Relaxed structures: YGaF6

Films of YGaF6 with (001) faces were cut to different thicknesses. Each has the bulk's composition, and bare surfaces. The in-plane lattice was held at the bulk's, and all atoms relaxed.

YGaF6 (Fm-3m), relaxed in r2SCAN+D3(BJ)-ATM:
{"group": "Fm-3m", "cell": {"a": 8.101}, "sites": [["F", "24e", 0, 0, 0.2674], ["Ga", "4b", 0, 0, 0.5], ["Y", "4a", 0, 0, 0]]}

The (001) surface of YGaF6 (Fm-3m), 4.1 Å film, relaxed in HSE06:
8
Lattice="5.7426 0 0 0 5.7426 0 0 0 16.7882" pbc="T T F"
F 0 0 6.626
Ga 0 0 8.394
F 1.405 1.405 8.394
F 4.338 1.405 8.394
Y 2.871 2.871 8.394
F 1.405 4.338 8.394
F 4.338 4.338 8.394
F 0 0 10.162

The (001) surface of YGaF6 (Fm-3m), 4.1 Å film, relaxed in PBEsol:
8
Lattice="5.7318 0 0 0 5.7318 0 0 0 16.7882" pbc="T T F"
F 0 0 6.621
Ga 0 0 8.394
F 1.405 1.405 8.394
F 4.327 1.405 8.394
Y 2.866 2.866 8.394
F 1.405 4.327 8.394
F 4.327 4.327 8.394
F 0 0 10.167

The (001) surface of YGaF6 (Fm-3m), 4.1 Å film, relaxed in r2SCAN:
8
Lattice="5.7356 0 0 0 5.7356 0 0 0 16.7882" pbc="T T F"
F 0 0 6.624
Ga 0 0 8.394
F 1.397 1.397 8.394
F 4.338 1.397 8.394
Y 2.868 2.868 8.394
F 1.397 4.338 8.394
F 4.338 4.338 8.394
F 0 0 10.164

The (001) surface of YGaF6 (Fm-3m), 4.1 Å film, relaxed in r2SCAN+D3(BJ)-ATM:
8
Lattice="5.7283 0 0 0 5.7283 0 0 0 16.7882" pbc="T T F"
F 0 0 6.624
Ga 0 0 8.394
F 1.395 1.395 8.394
F 4.333 1.395 8.394
Y 2.864 2.864 8.394
F 1.395 4.333 8.394
F 4.333 4.333 8.394
F 0 0 10.164

The (001) surface of YGaF6 (Fm-3m), 8.1 Å film, relaxed in HSE06:
16
Lattice="5.7426 0 0 0 5.7426 0 0 0 20.8413" pbc="T T F"
F 0 0 6.413
Ga 0 0 8.163
F 1.368 1.368 8.361
F 4.375 1.368 8.361
F 1.368 4.375 8.361
F 4.375 4.375 8.361
Y 2.871 2.871 8.625
F 0 0 10.126
F 2.871 2.871 10.715
Y 0 0 12.217
F 1.504 1.504 12.48
F 4.239 1.504 12.48
F 1.504 4.239 12.48
F 4.239 4.239 12.48
Ga 2.871 2.871 12.678
F 2.871 2.871 14.428

The (001) surface of YGaF6 (Fm-3m), 8.1 Å film, relaxed in PBEsol:
16
Lattice="5.7318 0 0 0 5.7318 0 0 0 20.8413" pbc="T T F"
F 0 0 6.4
Ga 0 0 8.155
F 1.37 1.37 8.362
F 4.362 1.37 8.362
F 1.37 4.362 8.362
F 4.362 4.362 8.362
Y 2.866 2.866 8.638
F 0 0 10.123
F 2.866 2.866 10.719
Y 0 0 12.203
F 1.496 1.496 12.479
F 4.236 1.496 12.479
F 1.496 4.236 12.479
F 4.236 4.236 12.479
Ga 2.866 2.866 12.686
F 2.866 2.866 14.441

The (001) surface of YGaF6 (Fm-3m), 8.1 Å film, relaxed in r2SCAN:
16
Lattice="5.7356 0 0 0 5.7356 0 0 0 20.8413" pbc="T T F"
F 0 0 6.422
Ga 0 0 8.173
F 1.361 1.361 8.37
F 4.374 1.361 8.37
F 1.361 4.374 8.37
F 4.374 4.374 8.37
Y 2.868 2.868 8.62
F 0 0 10.129
F 2.868 2.868 10.712
Y 0 0 12.221
F 1.506 1.506 12.471
F 4.229 1.506 12.471
F 1.506 4.229 12.471
F 4.229 4.229 12.471
Ga 2.868 2.868 12.668
F 2.868 2.868 14.419

The (001) surface of YGaF6 (Fm-3m), 8.1 Å film, relaxed in r2SCAN+D3(BJ)-ATM:
16
Lattice="5.7283 0 0 0 5.7283 0 0 0 20.8413" pbc="T T F"
F 0 0 6.421
Ga 0 0 8.172
F 1.36 1.36 8.371
F 4.368 1.36 8.371
F 1.36 4.368 8.371
F 4.368 4.368 8.371
Y 2.864 2.864 8.623
F 0 0 10.128
F 2.864 2.864 10.713
Y 0 0 12.218
F 1.504 1.504 12.47
F 4.224 1.504 12.47
F 1.504 4.224 12.47
F 4.224 4.224 12.47
Ga 2.864 2.864 12.669
F 2.864 2.864 14.42

The (001) surface of YGaF6 (Fm-3m), 12.2 Å film, relaxed in HSE06:
24
Lattice="5.7426 0 0 0 5.7426 0 0 0 24.8943" pbc="T T F"
F 0 0 6.538
Ga 0 0 8.305
F 1.366 1.366 8.412
F 4.376 1.366 8.412
F 1.366 4.376 8.412
F 4.376 4.376 8.412
Y 2.871 2.871 8.487
F 0 0 10.25
F 2.871 2.871 10.574
Y 0 0 12.447
F 1.537 1.537 12.447
F 4.206 1.537 12.447
Ga 2.871 2.871 12.447
F 1.537 4.206 12.447
F 4.206 4.206 12.447
F 2.871 2.871 14.321
F 0 0 14.645
Y 2.871 2.871 16.408
F 1.366 1.366 16.482
F 4.376 1.366 16.482
F 1.366 4.376 16.482
F 4.376 4.376 16.482
Ga 0 0 16.59
F 0 0 18.356

The (001) surface of YGaF6 (Fm-3m), 12.2 Å film, relaxed in PBEsol:
24
Lattice="5.7318 0 0 0 5.7318 0 0 0 24.8943" pbc="T T F"
F 0 0 6.542
Ga 0 0 8.313
F 1.368 1.368 8.424
F 4.364 1.368 8.424
F 1.368 4.364 8.424
F 4.364 4.364 8.424
Y 2.866 2.866 8.494
F 0 0 10.262
F 2.866 2.866 10.57
Y 0 0 12.447
F 1.53 1.53 12.447
F 4.202 1.53 12.447
Ga 2.866 2.866 12.447
F 1.53 4.202 12.447
F 4.202 4.202 12.447
F 2.866 2.866 14.324
F 0 0 14.632
Y 2.866 2.866 16.4
F 1.368 1.368 16.47
F 4.364 1.368 16.47
F 1.368 4.364 16.47
F 4.364 4.364 16.47
Ga 0 0 16.582
F 0 0 18.353

The (001) surface of YGaF6 (Fm-3m), 12.2 Å film, relaxed in r2SCAN:
24
Lattice="5.7356 0 0 0 5.7356 0 0 0 24.8943" pbc="T T F"
F 0 0 6.551
Ga 0 0 8.318
F 1.361 1.361 8.428
F 4.375 1.361 8.428
F 1.361 4.375 8.428
F 4.375 4.375 8.428
Y 2.868 2.868 8.486
F 0 0 10.255
F 2.868 2.868 10.576
Y 0 0 12.447
F 1.537 1.537 12.447
F 4.198 1.537 12.447
Ga 2.868 2.868 12.447
F 1.537 4.198 12.447
F 4.198 4.198 12.447
F 2.868 2.868 14.319
F 0 0 14.639
Y 2.868 2.868 16.408
F 1.361 1.361 16.466
F 4.375 1.361 16.466
F 1.361 4.375 16.466
F 4.375 4.375 16.466
Ga 0 0 16.576
F 0 0 18.344

The (001) surface of YGaF6 (Fm-3m), 12.2 Å film, relaxed in r2SCAN+D3(BJ)-ATM:
24
Lattice="5.7283 0 0 0 5.7283 0 0 0 24.8943" pbc="T T F"
F 0 0 6.557
Ga 0 0 8.324
F 1.359 1.359 8.435
F 4.369 1.359 8.435
F 1.359 4.369 8.435
F 4.369 4.369 8.435
Y 2.864 2.864 8.49
F 0 0 10.258
F 2.864 2.864 10.577
Y 0 0 12.447
F 1.535 1.535 12.447
F 4.194 1.535 12.447
Ga 2.864 2.864 12.447
F 1.535 4.194 12.447
F 4.194 4.194 12.447
F 2.864 2.864 14.318
F 0 0 14.636
Y 2.864 2.864 16.405
F 1.359 1.359 16.46
F 4.369 1.359 16.46
F 1.359 4.369 16.46
F 4.369 4.369 16.46
Ga 0 0 16.57
F 0 0 18.338

The (001) surface of YGaF6 (Fm-3m), 16.2 Å film, relaxed in HSE06:
32
Lattice="5.7426 0 0 0 5.7426 0 0 0 28.9474" pbc="T T F"
F 0 0 6.482
Ga 0 0 8.241
F 1.367 1.367 8.384
F 4.376 1.367 8.384
F 1.367 4.376 8.384
F 4.376 4.376 8.384
Y 2.871 2.871 8.538
F 0 0 10.19
F 2.871 2.871 10.628
Y 0 0 12.354
F 1.535 1.535 12.47
F 4.208 1.535 12.47
Ga 2.871 2.871 12.536
F 1.535 4.208 12.47
F 4.208 4.208 12.47
F 2.871 2.871 14.404
F 0 0 14.544
Ga 0 0 16.411
F 1.336 1.336 16.478
F 4.406 1.336 16.478
F 1.336 4.406 16.478
F 4.406 4.406 16.478
Y 2.871 2.871 16.593
F 0 0 18.319
F 2.871 2.871 18.757
Y 0 0 20.41
F 1.504 1.504 20.563
F 4.238 1.504 20.563
F 1.504 4.238 20.563
F 4.238 4.238 20.563
Ga 2.871 2.871 20.706
F 2.871 2.871 22.465

The (001) surface of YGaF6 (Fm-3m), 16.2 Å film, relaxed in PBEsol:
32
Lattice="5.7318 0 0 0 5.7318 0 0 0 28.9474" pbc="T T F"
F 0 0 6.482
Ga 0 0 8.246
F 1.369 1.369 8.395
F 4.363 1.369 8.395
F 1.369 4.363 8.395
F 4.363 4.363 8.395
Y 2.866 2.866 8.555
F 0 0 10.199
F 2.866 2.866 10.635
Y 0 0 12.351
F 1.527 1.527 12.476
F 4.205 1.527 12.476
Ga 2.866 2.866 12.547
F 1.527 4.205 12.476
F 4.205 4.205 12.476
F 2.866 2.866 14.417
F 0 0 14.531
Ga 0 0 16.4
F 1.339 1.339 16.472
F 4.393 1.339 16.472
F 1.339 4.393 16.472
F 4.393 4.393 16.472
Y 2.866 2.866 16.596
F 0 0 18.313
F 2.866 2.866 18.748
Y 0 0 20.393
F 1.497 1.497 20.552
F 4.235 1.497 20.552
F 1.497 4.235 20.552
F 4.235 4.235 20.552
Ga 2.866 2.866 20.702
F 2.866 2.866 22.466

The (001) surface of YGaF6 (Fm-3m), 16.2 Å film, relaxed in r2SCAN:
32
Lattice="5.7356 0 0 0 5.7356 0 0 0 28.9474" pbc="T T F"
F 0 0 6.495
Ga 0 0 8.256
F 1.361 1.361 8.4
F 4.375 1.361 8.4
F 1.361 4.375 8.4
F 4.375 4.375 8.4
Y 2.868 2.868 8.539
F 0 0 10.197
F 2.868 2.868 10.632
Y 0 0 12.359
F 1.535 1.535 12.473
F 4.2 1.535 12.473
Ga 2.868 2.868 12.537
F 1.535 4.2 12.473
F 4.2 4.2 12.473
F 2.868 2.868 14.401
F 0 0 14.547
Ga 0 0 16.411
F 1.333 1.333 16.474
F 4.403 1.333 16.474
F 1.333 4.403 16.474
F 4.403 4.403 16.474
Y 2.868 2.868 16.588
F 0 0 18.315
F 2.868 2.868 18.751
Y 0 0 20.408
F 1.507 1.507 20.547
F 4.229 1.507 20.547
F 1.507 4.229 20.547
F 4.229 4.229 20.547
Ga 2.868 2.868 20.691
F 2.868 2.868 22.452

The (001) surface of YGaF6 (Fm-3m), 16.2 Å film, relaxed in r2SCAN+D3(BJ)-ATM:
32
Lattice="5.7283 0 0 0 5.7283 0 0 0 28.9474" pbc="T T F"
F 0 0 6.502
Ga 0 0 8.262
F 1.36 1.36 8.407
F 4.369 1.36 8.407
F 1.36 4.369 8.407
F 4.369 4.369 8.407
Y 2.864 2.864 8.547
F 0 0 10.201
F 2.864 2.864 10.637
Y 0 0 12.361
F 1.533 1.533 12.477
F 4.196 1.533 12.477
Ga 2.864 2.864 12.541
F 1.533 4.196 12.477
F 4.196 4.196 12.477
F 2.864 2.864 14.403
F 0 0 14.545
Ga 0 0 16.407
F 1.332 1.332 16.471
F 4.397 1.332 16.471
F 1.332 4.397 16.471
F 4.397 4.397 16.471
Y 2.864 2.864 16.587
F 0 0 18.31
F 2.864 2.864 18.746
Y 0 0 20.401
F 1.505 1.505 20.54
F 4.224 1.505 20.54
F 1.505 4.224 20.54
F 4.224 4.224 20.54
Ga 2.864 2.864 20.685
F 2.864 2.864 22.446
